Relaxed structures: HfTi4Se10

One point defect at a time was put into HfTi4Se10: Ti vacancy (site 1 of 2); Se vacancy (site 4 of 5). The perfect cell has 45 atoms. Its lattice was held, and the atoms relaxed.

A neutral Ti vacancy (site 1 of 2) in HfTi4Se10 (P-3m1), 45-atom cell, relaxed in PBE+D3(BJ) (VASP):
{"group": "P31m", "cell": {"a": 6.121, "c": 29.411}, "sites": [["Hf", "1a", 0, 0, 0.4957], ["Hf", "2b", "1/3", "2/3", 0.4958], ["Se", "3c", 0, 0.3261, 0.2473], ["Se", "3c", 0, 0.3325, 0.0509], ["Se", "3c", 0, 0.3334, 0.8507], ["Se", "3c", 0, 0.3334, 0.6501], ["Se", "3c", 0, 0.3343, 0.439], ["Se", "3c", 0, 0.6647, 0.1554], ["Se", "3c", 0, 0.6667, 0.9552], ["Se", "3c", 0, 0.6667, 0.7547], ["Se", "3c", 0, 0.6671, 0.5525], ["Se", "3c", 0, 0.677, 0.3438], ["Ti", "1a", 0, 0, 0.1031], ["Ti", "1a", 0, 0, 0.7024], ["Ti", "1a", 0, 0, 0.9029], ["Ti", "2b", "1/3", "2/3", 0.1028], ["Ti", "2b", "1/3", "2/3", 0.2963], ["Ti", "2b", "1/3", "2/3", 0.7024], ["Ti", "2b", "1/3", "2/3", 0.9029]]}

A neutral Se vacancy (site 4 of 5) in HfTi4Se10 (P-3m1), 45-atom cell, relaxed in PBE+D3(BJ) (VASP):
{"group": "P31m", "cell": {"a": 6.121, "c": 29.411}, "sites": [["Hf", "3c", 0, 0.6663, 0.4989], ["Se", "1a", 0, 0, 0.047], ["Se", "1a", 0, 0, 0.2439], ["Se", "1a", 0, 0, 0.4426], ["Se", "1a", 0, 0, 0.8505], ["Se", "2b", "1/3", "2/3", 0.047], ["Se", "2b", "1/3", "2/3", 0.2439], ["Se", "2b", "1/3", "2/3", 0.4425], ["Se", "2b", "1/3", "2/3", 0.6501], ["Se", "2b", "1/3", "2/3", 0.8497], ["Se", "3c", 0, 0.3055, 0.7549], ["Se", "3c", 0, 0.3328, 0.5557], ["Se", "3c", 0, 0.3331, 0.9541], ["Se", "3c", 0, 0.3333, 0.348], ["Se", "3c", 0, 0.3333, 0.1511], ["Ti", "3c", 0, 0.6143, 0.7059], ["Ti", "3c", 0, 0.6657, 0.9023], ["Ti", "3c", 0, 0.6666, 0.0991], ["Ti", "3c", 0, 0.6667, 0.2959]]}
